PbSiPSb (R3m)

PbSiPSb was modelled from PbSiAsSb (R3m; itself made from GaAs by substitution) by replacing As by P.

VASP relaxed the cell in rev-vdW-DF2, with PBE PAW potentials (Si, P, Sb, Pb_d), a 450 eV cutoff, Gaussian smearing of 0.1 eV. That geometry also served for the hybrid HSE06@PBE (GPAW) and LAK (VASP).

Computing times, on virtual CPUs of a shared server
Method | k-points | One run
rev-vdW-DF2 (VASP) | 8×8×8 | not given
LAK (VASP) | 8×8×8 | not given
HSE06@PBE (GPAW) | 5×5×5 | 22 min on 2 CPUs
One run is the wall time to compute the 4-atom cell from scratch, at fixed geometry with those k-points, plus any analysis of its bands, orbitals and charges, which differs between methods.

A machine-learned potential finds that this structure, once disturbed, distorts and gains at least 59 meV per atom. The HSE06@PBE k-mesh misses a band edge, which was reached by a step of 0.45 eV along the rev-vdW-DF2 bands. Spin-orbit coupling is left out of the properties listed below, though the crystal holds Pb. The formation energy's elemental references include orthorhombic P.

The crystal is trigonal (R3m). Its primitive cell in POSCAR format:
PbSiPSb
1.0
-4.071 0 0
2.0355 -3.5256 0
2.0355 1.1752 8.9333
Si P Sb Pb
1 1 1 1
Direct
0.961 0.9805 0.9415
0.7952 0.8976 0.6928
0.7173 0.3586 0.0759
0.0265 0.5133 0.5398

Si has 1 P at 2.22 and 3 Sb at 2.64 Å.

At 0 K, rev-vdW-DF2 finds no imaginary vibration at the zone centre. In rev-vdW-DF2 it is unstable against its elements.

Property | Method and value
Band gap (eV) | rev-vdW-DF2 gives 0.43, HSE06@PBE gives 0.93, LAK gives 0.86
Formation energy (eV/atom) | rev-vdW-DF2 gives 0.132
Volume per atom (Å³) | rev-vdW-DF2 gives 32.05
Highest TO phonon at Γ (cm⁻¹) | rev-vdW-DF2 gives 496

In rev-vdW-DF2 the gap is indirect; the valence edge is mainly Sb p and P p.